Relaxed structures: Sc13Ag13SO25

A second S atom was put on O sites at different distances from the first, in S-doped ScAgO2. All runs used one cell of 52 atoms, in which the atoms and the lattice relaxed.

Sc13Ag13SO25 (R3), relaxed in HSE06:
{"group": "R3", "cell": {"a": 11.661, "c": 18.728}, "sites": [["Ag", "3a", 0, 0, 0.9775], ["Ag", "9b", 0.0341, 0.4396, 0.6703], ["Ag", "9b", 0.0504, 0.8708, 0.3356], ["Ag", "9b", 0.1052, 0.7407, 0.6669], ["Ag", "9b", 0.1823, 0.052, 0.6652], ["O", "3a", 0, 0, 0.8717], ["O", "9b", 0.0241, 0.4322, 0.783], ["O", "9b", 0.0357, 0.441, 0.5571], ["O", "9b", 0.0491, 0.8702, 0.4467], ["O", "9b", 0.0512, 0.8728, 0.2243], ["O", "9b", 0.1018, 0.7402, 0.5544], ["O", "9b", 0.1035, 0.7432, 0.7798], ["O", "9b", 0.1787, 0.0508, 0.555], ["O", "9b", 0.1855, 0.0532, 0.7754], ["S", "3a", 0, 0, 0.0945], ["Sc", "3a", 0, 0, 0.501], ["Sc", "9b", 0.0263, 0.4393, 0.168], ["Sc", "9b", 0.0501, 0.8702, 0.8269], ["Sc", "9b", 0.1029, 0.7453, 0.167], ["Sc", "9b", 0.1911, 0.0544, 0.1762]]}

Sc13Ag13SO25 (R3), relaxed in PBEsol:
{"group": "R3", "cell": {"a": 11.56, "c": 18.575}, "sites": [["Ag", "3a", 0, 0, 0.0215], ["Ag", "9b", 0.0318, 0.5931, 0.6668], ["Ag", "9b", 0.0523, 0.1833, 0.335], ["Ag", "9b", 0.1065, 0.3684, 0.6631], ["Ag", "9b", 0.1801, 0.1297, 0.6642], ["O", "3a", 0, 0, 0.1278], ["O", "9b", 0.0285, 0.5902, 0.5544], ["O", "9b", 0.0288, 0.5943, 0.7788], ["O", "9b", 0.0513, 0.1791, 0.4448], ["O", "9b", 0.0535, 0.1861, 0.2252], ["O", "9b", 0.0987, 0.3584, 0.5509], ["O", "9b", 0.1088, 0.371, 0.7756], ["O", "9b", 0.179, 0.1297, 0.5537], ["O", "9b", 0.1793, 0.1278, 0.7749], ["S", "3a", 0, 0, 0.9043], ["Sc", "3a", 0, 0, 0.4989], ["Sc", "9b", 0.0239, 0.5878, 0.1674], ["Sc", "9b", 0.0544, 0.1908, 0.8221], ["Sc", "9b", 0.1059, 0.3594, 0.1648], ["Sc", "9b", 0.18, 0.1296, 0.1741]]}

Sc13Ag13SO25 (R3), relaxed in r2SCAN:
{"group": "R3", "cell": {"a": 11.613, "c": 18.779}, "sites": [["Ag", "3a", 0, 0, 0.9781], ["Ag", "9b", 0.0338, 0.4392, 0.6702], ["Ag", "9b", 0.0504, 0.8705, 0.3357], ["Ag", "9b", 0.1048, 0.7405, 0.6667], ["Ag", "9b", 0.1829, 0.0521, 0.6652], ["O", "3a", 0, 0, 0.8723], ["O", "9b", 0.0243, 0.4321, 0.7826], ["O", "9b", 0.0365, 0.4415, 0.5574], ["O", "9b", 0.0492, 0.8703, 0.4465], ["O", "9b", 0.0514, 0.8725, 0.2247], ["O", "9b", 0.1015, 0.7397, 0.5545], ["O", "9b", 0.1039, 0.7431, 0.7793], ["O", "9b", 0.1789, 0.051, 0.5552], ["O", "9b", 0.1857, 0.0533, 0.7751], ["S", "3a", 0, 0, 0.0947], ["Sc", "3a", 0, 0, 0.5011], ["Sc", "9b", 0.0262, 0.4393, 0.1682], ["Sc", "9b", 0.0502, 0.8703, 0.8265], ["Sc", "9b", 0.1029, 0.7454, 0.1666], ["Sc", "9b", 0.1908, 0.0544, 0.1768]]}

Sc13Ag13S2O24 (P-1), close pair, relaxed in HSE06:
{"group": "P-1", "cell": {"a": 9.241, "b": 9.255, "c": 9.267, "alpha": 78.77, "beta": 78.6, "gamma": 78.77}, "sites": [["Ag", "1f", 0.5, 0, 0.5], ["Ag", "2i", 0.0403, 0.841, 0.1189], ["Ag", "2i", 0.1238, 0.5367, 0.3428], ["Ag", "2i", 0.1941, 0.2299, 0.5701], ["Ag", "2i", 0.2763, 0.9174, 0.8011], ["Ag", "2i", 0.3488, 0.6119, 0.0294], ["Ag", "2i", 0.4002, 0.2855, 0.2435], ["O", "2i", 0.0119, 0.4222, 0.2324], ["O", "2i", 0.0651, 0.268, 0.9929], ["O", "2i", 0.0801, 0.1186, 0.4599], ["O", "2i", 0.1451, 0.9522, 0.2291], ["O", "2i", 0.1569, 0.81, 0.6941], ["O", "2i", 0.2271, 0.6555, 0.4574], ["O", "2i", 0.2293, 0.4981, 0.9223], ["O", "2i", 0.2934, 0.1816, 0.1384], ["O", "2i", 0.303, 0.3409, 0.687], ["O", "2i", 0.3825, 0.8991, 0.3774], ["O", "2i", 0.3868, 0.0308, 0.9103], ["O", "2i", 0.4617, 0.7311, 0.1402], ["S", "2i", 0.4862, 0.5991, 0.6363], ["Sc", "1c", 0, 0.5, 0], ["Sc", "2i", 0.0692, 0.1845, 0.2256], ["Sc", "2i", 0.152, 0.8869, 0.4624], ["Sc", "2i", 0.2128, 0.5717, 0.6896], ["Sc", "2i", 0.2987, 0.2663, 0.9154], ["Sc", "2i", 0.3778, 0.9589, 0.1413], ["Sc", "2i", 0.4553, 0.6779, 0.3672]]}

Sc13Ag13S2O24 (P-1), close pair, relaxed in PBEsol:
{"group": "P-1", "cell": {"a": 9.162, "b": 9.166, "c": 9.188, "alpha": 78.79, "beta": 78.57, "gamma": 78.78}, "sites": [["Ag", "1f", 0.5, 0, 0.5], ["Ag", "2i", 0.0412, 0.8388, 0.1203], ["Ag", "2i", 0.1246, 0.5366, 0.3414], ["Ag", "2i", 0.1936, 0.2291, 0.5694], ["Ag", "2i", 0.2786, 0.9168, 0.7999], ["Ag", "2i", 0.3489, 0.6118, 0.0282], ["Ag", "2i", 0.4015, 0.2868, 0.2427], ["O", "2i", 0.0145, 0.4218, 0.2319], ["O", "2i", 0.0648, 0.2678, 0.992], ["O", "2i", 0.0794, 0.1201, 0.4594], ["O", "2i", 0.1448, 0.9508, 0.2299], ["O", "2i", 0.1594, 0.809, 0.6943], ["O", "2i", 0.2268, 0.655, 0.4551], ["O", "2i", 0.2303, 0.4991, 0.9208], ["O", "2i", 0.2935, 0.1816, 0.1389], ["O", "2i", 0.3026, 0.3391, 0.685], ["O", "2i", 0.3835, 0.9009, 0.3773], ["O", "2i", 0.3878, 0.0308, 0.9085], ["O", "2i", 0.462, 0.7287, 0.1388], ["S", "2i", 0.4836, 0.599, 0.6368], ["Sc", "1c", 0, 0.5, 0], ["Sc", "2i", 0.0679, 0.1837, 0.2245], ["Sc", "2i", 0.1537, 0.8881, 0.4638], ["Sc", "2i", 0.211, 0.5688, 0.6861], ["Sc", "2i", 0.299, 0.2664, 0.9153], ["Sc", "2i", 0.3763, 0.9573, 0.1399], ["Sc", "2i", 0.4559, 0.6775, 0.3678]]}

Sc13Ag13S2O24 (P-1), close pair, relaxed in r2SCAN:
{"group": "P-1", "cell": {"a": 9.232, "b": 9.24, "c": 9.26, "alpha": 78.48, "beta": 78.3, "gamma": 78.49}, "sites": [["Ag", "1f", 0.5, 0, 0.5], ["Ag", "2i", 0.0408, 0.8397, 0.1197], ["Ag", "2i", 0.1233, 0.5371, 0.3424], ["Ag", "2i", 0.1933, 0.2295, 0.5704], ["Ag", "2i", 0.277, 0.9178, 0.8005], ["Ag", "2i", 0.3484, 0.6123, 0.0289], ["Ag", "2i", 0.4007, 0.2862, 0.2432], ["O", "2i", 0.0131, 0.422, 0.2322], ["O", "2i", 0.0648, 0.2678, 0.9925], ["O", "2i", 0.0799, 0.1193, 0.4597], ["O", "2i", 0.145, 0.9514, 0.2293], ["O", "2i", 0.158, 0.81, 0.6942], ["O", "2i", 0.2267, 0.6551, 0.4564], ["O", "2i", 0.2298, 0.4985, 0.922], ["O", "2i", 0.2937, 0.1819, 0.1389], ["O", "2i", 0.3025, 0.3402, 0.6862], ["O", "2i", 0.3831, 0.8998, 0.3774], ["O", "2i", 0.3871, 0.0308, 0.9095], ["O", "2i", 0.4619, 0.7299, 0.1395], ["S", "2i", 0.4851, 0.5997, 0.6368], ["Sc", "1c", 0, 0.5, 0], ["Sc", "2i", 0.0687, 0.1842, 0.2251], ["Sc", "2i", 0.1527, 0.8875, 0.463], ["Sc", "2i", 0.2122, 0.5706, 0.6882], ["Sc", "2i", 0.2988, 0.2662, 0.9154], ["Sc", "2i", 0.3772, 0.9582, 0.1409], ["Sc", "2i", 0.4557, 0.6772, 0.3677]]}

Sc13Ag13S2O24 (R-3), middle pair, relaxed in HSE06:
{"group": "R-3", "cell": {"a": 11.734, "c": 18.932}, "sites": [["Ag", "3a", 0, 0, 0], ["Ag", "18f", 0.0386, 0.5982, 0.6702], ["Ag", "18f", 0.051, 0.1824, 0.3375], ["O", "18f", 0.0262, 0.5952, 0.7834], ["O", "18f", 0.0371, 0.5963, 0.5559], ["O", "18f", 0.0481, 0.1781, 0.4467], ["O", "18f", 0.0533, 0.1838, 0.2281], ["S", "6c", 0, 0, 0.1123], ["Sc", "3b", 0, 0, 0.5], ["Sc", "18f", 0.0246, 0.5851, 0.1673], ["Sc", "18f", 0.0531, 0.1916, 0.8172]]}

Sc13Ag13S2O24 (R-3), middle pair, relaxed in PBEsol:
{"group": "R-3", "cell": {"a": 11.62, "c": 18.76}, "sites": [["Ag", "3a", 0, 0, 0], ["Ag", "18f", 0.0407, 0.4411, 0.6704], ["Ag", "18f", 0.0513, 0.8673, 0.3378], ["O", "18f", 0.0278, 0.4301, 0.783], ["O", "18f", 0.0402, 0.4429, 0.5567], ["O", "18f", 0.0484, 0.8699, 0.4465], ["O", "18f", 0.054, 0.8691, 0.2289], ["S", "6c", 0, 0, 0.1132], ["Sc", "3b", 0, 0, 0.5], ["Sc", "18f", 0.0238, 0.4394, 0.1687], ["Sc", "18f", 0.054, 0.8624, 0.8146]]}

Sc13Ag13S2O24 (R-3), middle pair, relaxed in r2SCAN:
{"group": "R-3", "cell": {"a": 11.682, "c": 18.975}, "sites": [["Ag", "3a", 0, 0, 0], ["Ag", "18f", 0.0393, 0.599, 0.6702], ["Ag", "18f", 0.0512, 0.1834, 0.3376], ["O", "18f", 0.0268, 0.5963, 0.7831], ["O", "18f", 0.0383, 0.5968, 0.5563], ["O", "18f", 0.0482, 0.1782, 0.4465], ["O", "18f", 0.0536, 0.1844, 0.2285], ["S", "6c", 0, 0, 0.1123], ["Sc", "3b", 0, 0, 0.5], ["Sc", "18f", 0.0243, 0.5848, 0.1679], ["Sc", "18f", 0.0536, 0.1913, 0.8162]]}

Sc13Ag13S2O24 (P-1), far pair, relaxed in HSE06:
{"group": "P-1", "cell": {"a": 9.218, "b": 9.247, "c": 9.273, "alpha": 78.63, "beta": 78.59, "gamma": 78.74}, "sites": [["Ag", "1h", 0.5, 0.5, 0.5], ["Ag", "2i", 0.0126, 0.3351, 0.0835], ["Ag", "2i", 0.1129, 0.0536, 0.348], ["Ag", "2i", 0.1919, 0.7278, 0.5858], ["Ag", "2i", 0.2585, 0.4218, 0.8194], ["Ag", "2i", 0.3422, 0.1223, 0.0399], ["Ag", "2i", 0.4287, 0.8093, 0.2734], ["O", "2i", 0.0003, 0.0561, 0.7627], ["O", "2i", 0.084, 0.6196, 0.4648], ["O", "2i", 0.0909, 0.7804, 0.0159], ["O", "2i", 0.1533, 0.2993, 0.7043], ["O", "2i", 0.2292, 0.1521, 0.4655], ["O", "2i", 0.2369, 0.0094, 0.9256], ["O", "2i", 0.3072, 0.8387, 0.6952], ["O", "2i", 0.3212, 0.6958, 0.1653], ["O", "2i", 0.3775, 0.5402, 0.9248], ["O", "2i", 0.3867, 0.39, 0.3909], ["O", "2i", 0.4563, 0.2287, 0.153], ["O", "2i", 0.4663, 0.0768, 0.6169], ["S", "2i", 0.1251, 0.4445, 0.2126], ["Sc", "1a", 0, 0, 0], ["Sc", "2i", 0.086, 0.7193, 0.2432], ["Sc", "2i", 0.1574, 0.3844, 0.4841], ["Sc", "2i", 0.2343, 0.0706, 0.6938], ["Sc", "2i", 0.3158, 0.7756, 0.9288], ["Sc", "2i", 0.4004, 0.4656, 0.1571], ["Sc", "2i", 0.459, 0.1545, 0.3845]]}

Sc13Ag13S2O24 (started in P-1), far pair, relaxed in PBEsol:
52
Lattice="1.5996 -6.5133 -6.2353 -6.4669 1.874 -6.2667 4.8018 4.6464 -6.2283" pbc="T T T"
S 0.006 0.064 -16.938
Sc -1.722 -0.972 -15.447
Sc 1.691 -0.982 -15.394
Sc -0.065 1.977 -15.264
O -0.026 -1.847 -14.547
O -1.668 0.88 -14.459
O 1.555 0.93 -14.53
Ag -3.398 -1.863 -12.495
Ag -0.041 -1.856 -12.486
Ag 3.317 -1.849 -12.477
Ag -1.665 0.906 -12.414
Ag 1.635 0.889 -12.439
Ag -0.043 3.848 -12.394
O -1.636 -4.642 -10.442
O -0.055 -1.866 -10.425
O -3.375 -1.772 -10.369
O 3.251 -1.82 -10.35
O 1.608 0.866 -10.356
O -1.632 0.957 -10.372
O -3.237 3.757 -10.401
O 0.002 3.729 -10.329
O 4.825 0.892 -10.068
Sc -1.772 -2.73 -9.579
Sc 1.641 -2.74 -9.525
Sc -3.259 0.071 -9.362
Sc 1.579 2.73 -9.375
Sc -1.637 2.819 -9.403
Sc -0.044 -0.018 -9.334
Sc 3.179 -0.01 -9.227
O 3.134 -3.766 -8.355
O -1.683 -0.927 -8.408
O -0.049 1.844 -8.365
O -3.288 1.935 -8.381
O 1.694 4.573 -8.368
O 1.556 -0.956 -8.336
O 3.163 1.886 -8.275
O -4.854 -0.772 -8.237
S -0.087 -3.776 -8.034
Ag -1.638 -1.046 -6.343
Ag 1.576 -1.002 -6.261
Ag -3.316 1.912 -6.298
Ag -0.015 1.895 -6.323
Ag 3.21 1.929 -6.209
Ag 0.056 -3.839 -5.838
O -1.629 -1.073 -4.272
O -0.013 1.921 -4.278
O 1.624 -0.959 -4.195
Sc -1.615 0.824 -3.473
Sc 1.607 0.937 -3.244
Sc -0.008 -1.86 -3.121
O -0.039 0.035 -2.402
Ag -0.071 0.118 -0.404

Sc13Ag13S2O24 (started in P-1), far pair, relaxed in r2SCAN:
52
Lattice="1.6022 -6.5435 -6.3057 -6.5013 1.8812 -6.3421 4.8232 4.6698 -6.2972" pbc="T T T"
S -0.01 0.06 -17.153
Sc -1.739 -0.978 -15.642
Sc 1.686 -0.989 -15.599
Sc -0.074 1.985 -15.468
O -0.036 -1.853 -14.72
O 1.543 0.93 -14.707
O -1.682 0.884 -14.636
Ag -3.41 -1.869 -12.641
Ag -0.048 -1.865 -12.629
Ag 3.313 -1.86 -12.618
Ag -1.677 0.914 -12.562
Ag 1.627 0.9 -12.585
Ag -0.046 3.851 -12.54
O -1.639 -4.66 -10.551
O -0.059 -1.876 -10.538
O -3.379 -1.783 -10.484
O 3.249 -1.83 -10.461
O 1.611 0.878 -10.473
O -1.645 0.964 -10.493
O -3.257 3.763 -10.518
O -0.004 3.734 -10.447
O 4.837 0.904 -10.18
Sc -1.782 -2.741 -9.66
Sc 1.643 -2.752 -9.617
Sc -0.049 -0.014 -9.452
Sc -3.279 0.07 -9.475
Sc 1.581 2.744 -9.478
Sc -1.649 2.828 -9.5
Sc 3.188 -0.009 -9.332
O 3.156 -3.781 -8.455
O -1.694 -0.92 -8.505
O -3.309 1.936 -8.479
O -0.053 1.85 -8.459
O 1.681 4.597 -8.469
O 1.559 -0.949 -8.435
O 3.172 1.896 -8.371
O -4.882 -0.789 -8.343
S -0.086 -3.79 -8.105
Ag -1.652 -1.038 -6.413
Ag -3.325 1.914 -6.367
Ag -0.021 1.9 -6.39
Ag 1.581 -0.995 -6.334
Ag 3.222 1.928 -6.277
Ag 0.043 -3.836 -5.893
O -1.639 -1.067 -4.312
O -0.016 1.93 -4.317
O 1.631 -0.964 -4.24
Sc -1.625 0.829 -3.485
Sc 1.615 0.941 -3.278
Sc -0.01 -1.868 -3.156
O -0.034 0.029 -2.431
Ag -0.067 0.104 -0.42
